Orthorhombic BaSrPb2O6 from first principles

BaSrPb2O6 was derived from BaSrRu2O6 (Imm2; itself made from SrRuO3 by substitution) by replacing Ru by Pb.

Method
PBEsol: plane-wave DFT (VASP), gave the structure
HSE06: hybrid DFT (VASP), at the PBEsol geometry
SevenNet-l3i5: machine-learned potential, relaxed for itself

Computing times, on virtual CPUs of a shared server
Method | k-points | One run
PBEsol (VASP) | 8×8×8 | 3.2 min on 6 CPUs
r2SCAN (VASP) | 8×8×8 | 6.7 min on 6 CPUs
HSE06 (VASP) | 4×4×4 | 36 min on 16 CPUs
SevenNet-l3i5 | n/a | under 1 s on 1 CPU
One run is the wall time to compute the 10-atom cell from scratch, at fixed geometry with those k-points, plus any analysis of its bands, orbitals and charges, which differs between methods.

Spin-orbit coupling is left out of the properties listed below, though the crystal holds Pb.

Structure
data_BaSrPb2O6
_symmetry_space_group_name_H-M 'Imm2'
_symmetry_Int_Tables_number 44
_cell_length_a 5.993
_cell_length_b 8.457
_cell_length_c 6.052
_cell_angle_alpha 90
_cell_angle_beta 90
_cell_angle_gamma 90
loop_
_atom_site_label
_atom_site_fract_x
_atom_site_fract_y
_atom_site_fract_z
O1 0.2616 0.198 0.2611
O2 0 0 0.5746
O3 0 0.5 0.3976
Sr1 0.5 0 0.4806
Pb1 0 0.2508 0.4982
Ba1 0 0 0.0065

Ba has 5 O at 2.61 to 2.76 Å; Sr has 5 O at 2.52 to 2.57 Å; Pb has 6 O at 2.17 to 2.19 Å.

Properties
Property | Method and value
Band gap (eV) | PBEsol gives 0.37, HSE06 gives 0.93
Formation energy (eV/atom) | PBEsol gives −1.802, SevenNet-l3i5 gives −1.707
Volume per atom (Å³) | PBEsol gives 15.34, SevenNet-l3i5 gives 16.03
Harmonic-mean electron mass (m_e) | PBEsol gives 0.465

In PBEsol the gap is direct; the valence edge is mainly O p; the conduction edge is mainly O p.

Stability
At 0 K, SevenNet-l3i5 finds it unstable, with imaginary vibration at the zone centre (down to 66i cm⁻¹).